Relaxed structures: Sc2Si2O7

Films of Sc2Si2O7 with (110) faces were cut to different thicknesses. Each has the bulk's composition, and bare surfaces. The in-plane lattice was held at the bulk's, and all atoms relaxed.

The (110) surface of Sc2Si2O7 (C2/m), 10.3 Å film, relaxed in PBE (Quantum ESPRESSO):
22
Lattice="4.734 -0.0009 0 -0.7313 5.3476 0 0 0 22.176" pbc="T T F"
O 3.231 3.372 6.431
O 1.557 1.033 6.669
Sc -0.068 4.611 7.111
Si 2.322 2.328 7.311
O 1.198 3.327 8.087
O 3.315 1.77 8.511
O 4.024 4.91 8.993
Si 3.845 0.763 9.668
Sc 0.715 3.648 10.129
O 2.567 0.097 10.453
O 0.05 1.706 10.641
O 2.14 2.9 11.535
O -0.377 4.509 11.723
Sc 1.475 0.958 12.047
Si 3.079 3.842 12.508
O 2.169 5.043 13.183
O 3.61 2.836 13.665
O 0.993 1.279 14.089
Si -0.131 2.278 14.865
Sc 1.527 5.343 15.065
O 0.634 3.574 15.507
O 3.694 1.234 15.745
